Relaxed structures: LiZn2AlO4

In LiZn2AlO4, every Al atom was replaced by Ga or In. Each began in the structure of LiZn2AlO4, and the atoms and the lattice relaxed within its symmetry.

LiZn2InO4 (I-42m), relaxed in PBEsol (VASP):
{"group": "I-42m", "cell": {"a": 4.579, "c": 9.378}, "sites": [["In", "2b", 0, 0, 0.5], ["Li", "2a", 0, 0, 0], ["O", "8i", 0.241, 0.241, 0.1289], ["Zn", "4d", 0, 0.5, 0.25]]}

LiZn2GaO4 (I-42m), held on the lattice of LiZn2AlO4, relaxed in r2SCAN (VASP):
{"group": "I-42m", "cell": {"a": 4.485, "c": 8.697}, "sites": [["Ga", "2b", 0, 0, 0.5], ["Li", "2a", 0, 0, 0], ["O", "8i", 0.2415, 0.2415, 0.6192], ["Zn", "4d", 0, 0.5, 0.25]]}

LiZn2GaO4 (I-42m), held on the lattice of LiZn2AlO4, relaxed in PBEsol (VASP):
{"group": "I-42m", "cell": {"a": 4.494, "c": 8.672}, "sites": [["Ga", "2b", 0, 0, 0.5], ["Li", "2a", 0, 0, 0], ["O", "8i", 0.2411, 0.2411, 0.6194], ["Zn", "4d", 0, 0.5, 0.25]]}
